Orthorhombic Al4CSO3 from first principles

This crystal was derived from Al4CO4 (Cmc21) by replacing 25% of the O by S in an ordered pattern.

Our DFT code relaxed the cell in HSE06, with our DFT code's soft PAW datasets, plane waves to 420 eV, Gaussian smearing of 0.02 eV, and energies, forces and stresses corrected to twice the k-points along each axis by r2SCAN's change. That geometry also served for G0W0@r2SCAN (VASP).

Computing times, on virtual CPUs of a shared AMD EPYC server
Method | k-points | One run
HSE06 (our DFT code) | 3×3×2 | 61 s on 1 CPU
r2SCAN (our DFT code) | 4×4×2 | 44 s on 1 CPU
DD-RSH-CAM (VASP) | 2×2×1 | not given
G0W0@r2SCAN (VASP) | 3×3×1 | not given
evGW0@r2SCAN (VASP) | 3×3×1 | not given
One run is the wall time to compute the 18-atom cell from scratch, at fixed geometry with those k-points, plus any analysis of its bands, orbitals and charges, which differs between methods. One run of DD-RSH-CAM (VASP) leaves out the run for its permittivity. Semilocal runs correct the energies, forces and stresses of HSE06 (our DFT code) for a coarse k-mesh, and a single run's time leaves them out.

The G0W0@r2SCAN gap is rough, as its basis and k-mesh aren't fully converged. The formation energy's elemental references include diamond-cubic C and the S8 molecule. The HSE06 k-mesh is coarse, which can put its gap about 0.05 eV off.

Property | HSE06 | G0W0@r2SCAN
Band gap (eV) | 5.21 | 5.95
Formation energy (eV/atom) | −2.050 | n/a
Volume per atom (Å³) | 13.47 | n/a

In HSE06 the gap is indirect. The self-consistent evGW0@r2SCAN in the program VASP gives a band gap of 6.06 eV.

At 0 K, HSE06 finds no imaginary vibration at the zone centre. Its HSE06 energy of mixing from Al4CO4 and Al4CS4 in the Cmc21 structure is −24 meV/atom.

The crystal is orthorhombic (Cmc21). Its primitive cell in fractional coordinates:
a, b, c = 5.371, 5.371, 9.209 Å; α, β, γ = 90°, 90°, 114.14°
C 0.825 0.175 0.6709
C 0.175 0.825 0.1709
S 0.841 0.159 0.2991
S 0.159 0.841 0.7991
O 0.5282 0.4718 0.2151
O 0.4718 0.5282 0.7151
O 0.1666 0.3328 0.9759
O 0.8334 0.6672 0.4759
O 0.6672 0.8334 0.9759
O 0.3328 0.1666 0.4759
Al 0.9729 0.0271 0.5208
Al 0.0271 0.9729 0.0208
Al 0.6247 0.3753 0.5901
Al 0.3753 0.6247 0.0901
Al 0.8723 0.6006 0.2865
Al 0.1277 0.3994 0.7865
Al 0.3994 0.1277 0.2865
Al 0.6006 0.8723 0.7865